Relaxed structures: Al4PAs3

One point defect at a time was put into Al4PAs3: P-on-Al antisite (next to 4 As); As-on-Al antisite (next to 4 As); P vacancy. The perfect cell has 32 atoms. Its lattice was held, and the atoms relaxed.

A neutral P-on-Al antisite (next to 4 As) in Al4PAs3 (Pmm2), 32-atom cell, relaxed in PBE (GPAW):
{"group": "Fmm2", "cell": {"a": 16.07, "b": 16.074, "c": 11.34}, "sites": [["Al", "4a", 0, 0, 0.623], ["Al", "8b", 0.25, 0.25, 0.1312], ["Al", "8c", 0, 0.2493, 0.6326], ["Al", "8d", 0.2497, 0, 0.622], ["Al", "16e", 0.1247, 0.1294, 0.3734], ["Al", "16e", 0.1256, 0.1285, 0.8721], ["As", "8c", 0, 0.127, 0.5005], ["As", "8c", 0, 0.1307, 0.9972], ["As", "8d", 0.1251, 0, 0.7501], ["As", "8d", 0.1275, 0, 0.2535], ["As", "16e", 0.2499, 0.1271, 0.4999], ["P", "4a", 0, 0, 0.123], ["P", "16e", 0.1253, 0.2499, 0.7496]]}

A neutral As-on-Al antisite (next to 4 As) in Al4PAs3 (Pmm2), 32-atom cell, relaxed in PBE (GPAW):
{"group": "Fmm2", "cell": {"a": 16.07, "b": 16.074, "c": 11.34}, "sites": [["Al", "4a", 0, 0, 0.623], ["Al", "8b", 0.25, 0.25, 0.1312], ["Al", "8c", 0, 0.2482, 0.6324], ["Al", "8d", 0.2486, 0, 0.6222], ["Al", "16e", 0.1253, 0.1298, 0.3744], ["Al", "16e", 0.1261, 0.129, 0.8711], ["As", "4a", 0, 0, 0.1226], ["As", "8c", 0, 0.1264, 0.5002], ["As", "8c", 0, 0.1346, 0.9933], ["As", "8d", 0.1244, 0, 0.7503], ["As", "8d", 0.1316, 0, 0.2575], ["As", "16e", 0.2497, 0.1273, 0.0005], ["P", "16e", 0.1254, 0.2497, 0.2491]]}

A neutral P vacancy in Al4PAs3 (Pmm2), 32-atom cell, spin-polarized, relaxed in PBE (GPAW):
{"group": "Fmm2", "cell": {"a": 16.07, "b": 16.074, "c": 11.34}, "sites": [["Al", "8c", 0, 0.1085, 0.2304], ["Al", "8c", 0, 0.122, 0.751], ["Al", "8d", 0.1231, 0, 0.504], ["Al", "8d", 0.1246, 0, 0.0234], ["Al", "16e", 0.1237, 0.2487, 0.4957], ["Al", "16e", 0.2486, 0.121, 0.7495], ["As", "8b", 0.25, 0.25, 0.1241], ["As", "8c", 0, 0.2476, 0.1253], ["As", "16e", 0.1222, 0.1209, 0.3688], ["As", "16e", 0.1239, 0.1208, 0.8809], ["P", "4a", 0, 0, 0.6258], ["P", "8d", 0.245, 0, 0.6266]]}
